Relaxed structures: ZrGeSeTe3

Sheets with different numbers of (010) layers were taken from layered ZrGeSeTe3, stacked as in the bulk. Indices refer to the conventional cell of the ordered crystal (Cmc21). Each sheet stands free in vacuum, and its atoms and in-plane lattice relaxed.

A sheet of ZrGeSeTe3 (Cmc21), 1 layer, relaxed in HSE06+D3 (VASP):
12
Lattice="10.2923 0 0 0 3.9255 0 0 0 20.7351" pbc="T T F"
Te 10.11 1.963 6.55
Te 2.12 1.963 7.974
Te 7.301 0 8.118
Zr 0.013 0 8.747
Ge 7.082 1.963 9.901
Se 4.327 0 10.251
Se 9.474 1.963 10.484
Ge 1.936 0 10.834
Zr 5.159 1.963 11.988
Te 2.155 1.963 12.617
Te 7.266 0 12.761
Te 4.964 0 14.185

A sheet of ZrGeSeTe3 (Cmc21), 1 layer, relaxed in rVV10 (our DFT code):
12
Lattice="10.4646 0 0 0 4.0023 0 0 0 20.7351" pbc="T T F"
Te 10.286 2.001 6.502
Te 7.421 0 8.029
Te 2.18 2.001 7.967
Zr 0.012 0 8.727
Ge 7.177 2.001 9.855
Se 4.397 0 10.251
Se 9.629 2.001 10.484
Ge 1.944 0 10.88
Zr 5.244 2.001 12.008
Te 2.189 2.001 12.706
Te 7.412 0 12.768
Te 5.054 0 14.233

A sheet of ZrGeSeTe3 (Cmc21), 1 layer, relaxed in r2SCAN+D3(BJ) (our DFT code):
12
Lattice="10.3284 0 0 0 3.9532 0 0 0 20.7351" pbc="T T F"
Te 10.154 1.977 6.548
Te 2.138 1.977 7.982
Te 7.319 0 8.106
Zr 0.016 0 8.753
Ge 7.105 1.977 9.885
Se 4.331 0 10.253
Se 9.495 1.977 10.482
Ge 1.941 0 10.85
Zr 5.18 1.977 11.982
Te 2.154 1.977 12.629
Te 7.303 0 12.753
Te 4.99 0 14.188

A sheet of ZrGeSeTe3 (Cmc21), 2 layers, relaxed in HSE06+D3 (VASP):
24
Lattice="10.3412 0 0 0 3.9253 0 0 0 29.1792" pbc="T T F"
Te 10.145 1.963 6.444
Te 2.116 1.963 7.852
Te 7.351 0 8.02
Zr 0.012 0 8.639
Ge 7.13 1.963 9.802
Se 4.358 0 10.12
Se 9.527 1.963 10.387
Ge 1.961 0 10.693
Zr 5.177 1.963 11.87
Te 2.19 1.963 12.469
Te 7.276 0 12.649
Te 4.961 0 14.068
Te 10.132 0 15.111
Te 2.105 0 16.531
Te 7.36 1.963 16.71
Zr 0.006 1.963 17.309
Ge 7.131 0 18.486
Se 4.356 1.963 18.793
Se 9.529 0 19.059
Ge 1.96 1.963 19.377
Zr 5.182 0 20.54
Te 2.18 0 21.16
Te 7.287 1.963 21.327
Te 4.974 1.963 22.735

A sheet of ZrGeSeTe3 (Cmc21), 2 layers, relaxed in rVV10 (our DFT code):
24
Lattice="10.5536 0 0 0 4.0085 0 0 0 29.1792" pbc="T T F"
Te 10.348 2.004 6.473
Te 2.171 2.004 7.907
Te 7.509 0 8.018
Zr 0.01 0 8.693
Ge 7.265 2.004 9.842
Se 4.459 0 10.189
Se 9.728 2.004 10.468
Ge 1.991 0 10.783
Zr 5.275 2.004 11.966
Te 2.241 2.004 12.598
Te 7.433 0 12.739
Te 5.05 0 14.205
Te 10.327 0 14.975
Te 2.156 0 16.44
Te 7.517 2.004 16.582
Zr 10.552 2.004 17.213
Ge 7.268 0 18.396
Se 4.451 2.004 18.712
Se 9.736 0 18.99
Ge 1.988 2.004 19.337
Zr 5.287 0 20.486
Te 2.232 0 21.161
Te 7.448 2.004 21.273
Te 5.071 2.004 22.707

A sheet of ZrGeSeTe3 (Cmc21), 2 layers, relaxed in r2SCAN+D3(BJ) (our DFT code):
24
Lattice="10.4171 0 0 0 3.954 0 0 0 29.1792" pbc="T T F"
Te 10.221 1.977 6.532
Te 2.132 1.977 7.941
Te 7.409 0 8.095
Zr 0.014 0 8.733
Ge 7.19 1.977 9.873
Se 4.382 0 10.188
Se 9.587 1.977 10.478
Ge 1.984 0 10.776
Zr 5.213 1.977 11.935
Te 2.212 1.977 12.546
Te 7.323 0 12.716
Te 4.993 0 14.143
Te 10.202 0 15.036
Te 2.114 0 16.463
Te 7.42 1.977 16.634
Zr 0.004 1.977 17.244
Ge 7.192 0 18.404
Se 4.378 1.977 18.701
Se 9.59 0 18.991
Ge 1.982 1.977 19.307
Zr 5.223 0 20.446
Te 2.2 0 21.084
Te 7.341 1.977 21.238
Te 5.013 1.977 22.648
